Computed properties of Ca2Cu3 (P-3m1)

The starting structure is a calculated one from the Alexandria database (agm003193373).

Method
Our DFT code relaxed the cell in r2SCAN, with our DFT code's soft PAW datasets, plane waves to 500 eV, Gaussian smearing of 0.1 eV. A copy was also relaxed with PBEsol (our DFT code) and the machine-learned potential PET-MAD-S 1.6.

Computing times, on virtual CPUs of a shared AMD EPYC server
Method | k-points | One run
r2SCAN (our DFT code) | 10×10×5 | 45 s on 1 CPU
r2SCAN (GPAW) | 10×10×5 | not given
PBEsol (our DFT code) | 10×10×5 | 29 s on 1 CPU
r2SCAN+rVV10 (our DFT code) | 10×10×5 | 27 s on 1 CPU
v2-sregTM (VASP) | 10×10×5 | not given
HSE06 (our DFT code) | 10×10×5 | 97 s on 8 CPUs
PET-MAD-S 1.6 | n/a | under 1 s on 1 CPU
One run is the wall time to compute the 5-atom cell from scratch, at fixed geometry with those k-points, plus any analysis of its bands, orbitals and charges, which differs between methods.

The density of states is a broadened average over interpolated bands, and can be 20% or more from the value at the Fermi level itself.

Structure
Trigonal, P-3m1 (No. 164), with a = 4.112 Å, c = 8.086 Å
Ca 2d (1/3, 2/3, 0.291)
Cu 1a (0, 0, 0), 2d (2/3, 1/3, 0.057)

Properties
Formation energy (eV/atom): r2SCAN gives −0.079, PBEsol gives −0.064, PET-MAD-S 1.6 gives −0.073
Volume per atom (Å³): r2SCAN gives 23.68, PBEsol gives 23.04, PET-MAD-S 1.6 gives 23.92
Bulk modulus (GPa): PBEsol gives 39, PET-MAD-S 1.6 gives 39
Density of states at E_F (states/eV per atom): r2SCAN gives 0.49, PBEsol gives 0.53
Highest phonon at Γ (cm⁻¹): PBEsol gives 247, PET-MAD-S 1.6 gives 239

It has no band gap in r2SCAN. It has none in HSE06 either.

Stability
At 0 K, PBEsol finds no imaginary vibration at the zone centre.